Relaxed structures: ZnCdHfGeO6

Biaxial strain was applied to ZnCdHfGeO6 in the (0001) plane. Positive strain is tensile. Indices refer to the conventional cell of the ordered crystal (R3). The atoms and the rest of the lattice relaxed, so that the only stress is the imposed one.

ZnCdHfGeO6 (R3), +0.75% biaxial strain in the (0001) plane, relaxed in PBE (GPAW):
{"group": "R3", "cell": {"a": 5.384, "c": 13.732}, "sites": [["Cd", "3a", 0, 0, 0.7346], ["Ge", "3a", 0, 0, 0.9998], ["Hf", "3a", 0, 0, 0.5012], ["O", "9b", 0.0276, 0.4157, 0.7561], ["O", "9b", 0.0479, 0.7016, 0.592], ["Zn", "3a", 0, 0, 0.2228]]}

ZnCdHfGeO6 (R3), +1.5% biaxial strain in the (0001) plane, relaxed in PBE (GPAW):
{"group": "R3", "cell": {"a": 5.424, "c": 13.633}, "sites": [["Cd", "3a", 0, 0, 0.7369], ["Ge", "3a", 0, 0, 0.9996], ["Hf", "3a", 0, 0, 0.5011], ["O", "9b", 0.028, 0.4155, 0.7561], ["O", "9b", 0.0488, 0.7019, 0.5915], ["Zn", "3a", 0, 0, 0.2224]]}

ZnCdHfGeO6 (R3), +2.25% biaxial strain in the (0001) plane, relaxed in PBE (GPAW):
{"group": "R3", "cell": {"a": 5.464, "c": 13.537}, "sites": [["Cd", "3a", 0, 0, 0.7392], ["Ge", "3a", 0, 0, 0.9993], ["Hf", "3a", 0, 0, 0.5011], ["O", "9b", 0.0284, 0.4154, 0.7562], ["O", "9b", 0.0499, 0.7024, 0.5909], ["Zn", "3a", 0, 0, 0.2217]]}

ZnCdHfGeO6 (R3), +2.25% biaxial strain in the (0001) plane, other dimensions held, relaxed in PBE (GPAW):
{"group": "R3", "cell": {"a": 5.464, "c": 13.834}, "sites": [["Cd", "3a", 0, 0, 0.7339], ["Ge", "3a", 0, 0, 0.9997], ["Hf", "3a", 0, 0, 0.5012], ["O", "9b", 0.0281, 0.416, 0.757], ["O", "9b", 0.0495, 0.7039, 0.5923], ["Zn", "3a", 0, 0, 0.22]]}
